Relaxed structures: GaF3

In GaF3, a fraction x of the Ga atoms was replaced by Al. Every composition used one cell of 8 atoms with 2 of these sites, and the atoms and the lattice relaxed.

GaF3 (R-3c), relaxed in revPBE+D3(BJ) (CP2K):
{"group": "R-3c", "cell": {"a": 5.004, "c": 13.377}, "sites": [["F", "18e", 0, 0.3743, 0.75], ["Ga", "6b", 0, 0, 0]]}

AlGaF6 (R-3), relaxed in revPBE+D3(BJ) (CP2K):
{"group": "R-3", "cell": {"a": 4.961, "c": 12.976}, "sites": [["Al", "3b", 0, 0, 0.5], ["F", "18f", 0.0103, 0.3974, 0.2476], ["Ga", "3a", 0, 0, 0]]}

AlF3 (R-3c), relaxed in revPBE+D3(BJ) (CP2K):
{"group": "R-3c", "cell": {"a": 4.932, "c": 12.572}, "sites": [["Al", "6b", 0, 0, 0], ["F", "18e", 0, 0.4166, 0.25]]}
